Relaxed structures: MnRuAs4

Superlattices of MnRuAs4 and MnRuP4 were built with (010) interfaces. Each has n planes of As and then n of P, and n was varied. Indices refer to the conventional cell of the ordered crystal (P2/m). Each stands free: its atoms and lattice relaxed, so the two kinds of layer share one in-plane lattice. The two pure crystals are given unstrained, in the same structure.

MnRuAs2P2 (P2/m), 1 + 1 superlattice, spin-polarized, relaxed in r2SCAN (GPAW) (doubtful):
{"group": "P2/m", "cell": {"a": 5.187, "b": 3.011, "c": 6.078, "beta": 91.17}, "sites": [["As", "2n", 0.3213, 0.5, 0.8674], ["Mn", "1a", 0, 0, 0], ["P", "2m", 0.1652, 0, 0.3783], ["Ru", "1h", 0.5, 0.5, 0.5]]}

MnRuAs2P2 (P2/m), 1 + 1 superlattice, spin-polarized, relaxed in PBEsol (VASP):
{"group": "P2/m", "cell": {"a": 5.216, "b": 2.858, "c": 5.967, "beta": 91.39}, "sites": [["As", "2n", 0.3162, 0.5, 0.8668], ["Mn", "1a", 0, 0, 0], ["P", "2m", 0.1623, 0, 0.3694], ["Ru", "1h", 0.5, 0.5, 0.5]]}

MnRuAs2P2 (P2), 2 + 2 superlattice, spin-polarized, relaxed in PBEsol (VASP):
{"group": "P2", "cell": {"a": 5.219, "b": 5.717, "c": 5.966, "beta": 90.47}, "sites": [["As", "2e", 0.1681, 0.4981, 0.6428], ["As", "2e", 0.3167, 0.7511, 0.1305], ["Mn", "1a", 0, 0.0122, 0], ["Mn", "1a", 0, 0.4877, 0], ["P", "2e", 0.164, 0.0014, 0.6289], ["P", "2e", 0.3252, 0.2494, 0.1242], ["Ru", "1d", 0.5, 0.2425, 0.5], ["Ru", "1d", 0.5, 0.7576, 0.5]]}
